Trigonal NiCo2SiGe from first principles

The starting structure is that of Co3Ge2 (P-6m2), with 1/2 of the Ge replaced by Si and 1/3 of the Co replaced by Ni in one ordered arrangement.

We optimised the atoms and lattice with plane-wave PBEsol in GPAW, keeping the symmetry. For comparison we relaxed it with the machine-learned potential PET-OMat-S.

Computing times, on virtual CPUs of a shared server
Method | k-points | One run
PBEsol (GPAW) | 12×12×8 | 2.2 min on 2 CPUs
rSCAN (GPAW) | 12×12×8 | 2.7 min on 6 CPUs
PET-OMat-S | n/a | under 1 s on 1 CPU
One run is the wall time to compute the 5-atom cell from scratch, at fixed geometry with those k-points, plus any analysis of its bands, orbitals and charges, which differs between methods.

The density of states is a broadened average over interpolated bands, and can be 20% or more from the value at the Fermi level itself. The properties listed below are for a state with no moment on Co or Ni.

Method | Formation energy (eV/atom) | Volume per atom (Å³) | Bulk modulus (GPa) | Density of states at E_F (states/eV per atom)
PBEsol | −0.361 | 12.03 | n/a | 0.79
PET-OMat-S | −0.304 | 12.38 | 184 | n/a

It has no band gap in PBEsol, and the states at the Fermi level are mainly Co d and Ni d.

At 0 K, PET-OMat-S finds no imaginary vibration in a supercell of 40 atoms.

The crystal is trigonal (P3m1). Its primitive cell in POSCAR format:
NiCo2SiGe
1.0
3.788 0 0
-1.894 3.2805 0
0 0 4.8403
Si Co Ni Ge
1 2 1 1
Direct
0.6667 0.3333 0.5259
0 0 0.7444
0.3333 0.6667 0.4901
0 0 0.2445
0.3333 0.6667 0.9951